Relaxed structures: SrSnO3

In SrSnO3, every Sr atom was replaced by Ba or Pb. Each began in the structure of SrSnO3, and the atoms and the lattice relaxed within its symmetry.

PbSnO3 (P4/mbm), unstable to distortion according to a learned potential, relaxed in PBE (VASP):
{"group": "P4/mbm", "cell": {"a": 5.768, "c": 4.211}, "sites": [["O", "2a", 0, 0, 0], ["O", "4h", 0.1987, 0.3013, 0.5], ["Pb", "2d", 0, 0.5, 0], ["Sn", "2b", 0, 0, 0.5]]}

BaSnO3 (P4/mmm), held on the lattice of SrSnO3, relaxed in PBE (VASP):
{"group": "P4/mmm", "cell": {"a": 4.062, "c": 4.18}, "sites": [["Ba", "1c", 0.5, 0.5, 0], ["O", "1a", 0, 0, 0], ["O", "2e", 0, 0.5, 0.5], ["Sn", "1b", 0, 0, 0.5]]}
